Relaxed structures: HfZr4C2N3

One point defect at a time was put into HfZr4C2N3: Zr vacancy (site 1 of 4); H interstitial. The perfect cell has 30 atoms. Its lattice was held, and the atoms relaxed.

HfZr4C2N3 (Cm), relaxed in PBE:
{"group": "Cm", "cell": {"a": 5.675, "b": 3.277, "c": 13.508, "beta": 98.05}, "sites": [["C", "2a", 0.2006, 0, 0.6018], ["C", "2a", 0.4999, 0.5, 0.9998], ["Hf", "2a", 0.3993, 0.5, 0.6976], ["N", "2a", 0.0992, 0.5, 0.7975], ["N", "2a", 0.299, 0.5, 0.3971], ["N", "2a", 0.4013, 0, 0.2038], ["Zr", "2a", 0, 0.5, 0.5003], ["Zr", "2a", 0.1001, 0, 0.3006], ["Zr", "2a", 0.2001, 0.5, 0.0997], ["Zr", "2a", 0.3005, 0, 0.9018]]}

A neutral Zr vacancy (site 1 of 4) in HfZr4C2N3 (Cm), 30-atom cell, relaxed in PBE:
29
Lattice="-4.9148 -2.8375 0 0 -5.6751 0 1.6383 0.9458 13.3747" pbc="T T T"
C -3.277 -5.769 0.038
C -0.082 -5.628 0.038
C -1.556 -2.79 0.036
Zr -1.668 -4.712 1.293
Zr -3.276 -1.926 1.293
Zr 0.03 -1.874 1.292
N -3.277 -3.784 2.693
N -0.001 -3.783 2.717
N -1.638 -0.947 2.717
Hf -3.277 -5.684 4.036
Hf -0.008 -5.671 4.036
Hf -1.63 -2.833 4.033
C -1.64 -4.726 5.332
C -3.275 -1.895 5.332
C 0 -1.892 5.332
Zr -3.278 -3.784 6.672
Zr 0 -3.783 6.675
Zr -1.638 -0.945 6.675
N -3.277 -5.675 8.073
N -1.638 -2.837 8.054
N 0 -0.001 8.073
Zr -1.638 -4.688 9.411
Zr -3.24 -1.912 9.411
Zr -0.035 -1.912 9.411
N -1.639 -6.525 10.561
N -3.36 -3.832 10.562
N 0.082 -3.832 10.561
Zr -3.275 -5.675 12.078
Zr 0.001 -5.674 12.078

A neutral H interstitial in HfZr4C2N3 (Cm), 30-atom cell, relaxed in PBE:
31
Lattice="-4.9148 -2.8375 0 0 -5.6751 0 1.6383 0.9458 13.3747" pbc="T T T"
C -4.893 -8.495 0.063
C -3.291 -5.683 0.068
C -1.612 -2.827 0.063
Zr -1.557 -4.682 1.442
Zr -3.238 -1.901 1.372
Zr 0.011 -1.854 1.372
N -1.606 -6.602 2.776
N -3.244 -3.765 2.776
N 0.027 -3.768 2.776
Hf -3.248 -5.659 4.101
Hf -1.611 -2.815 4.118
Hf 0.033 0.013 4.118
C -3.251 -7.551 5.386
C -1.612 -4.714 5.385
C 0.027 -1.877 5.386
Zr -1.617 -6.604 6.738
Zr -3.252 -3.773 6.738
Zr 0.024 -3.769 6.738
N -3.253 -5.662 8.109
N 0.019 -5.663 8.111
N -1.618 -2.827 8.111
Zr -3.262 -7.552 9.387
Zr -1.622 -4.72 9.417
Zr 0.02 -1.887 9.387
N -1.627 -6.614 10.689
N -3.265 -3.777 10.689
N 0.018 -3.773 10.684
Zr -3.278 -5.676 12.083
Zr -1.647 -2.756 12.05
Zr 0.066 -0.049 12.05
H -0.704 -4.19 13.061
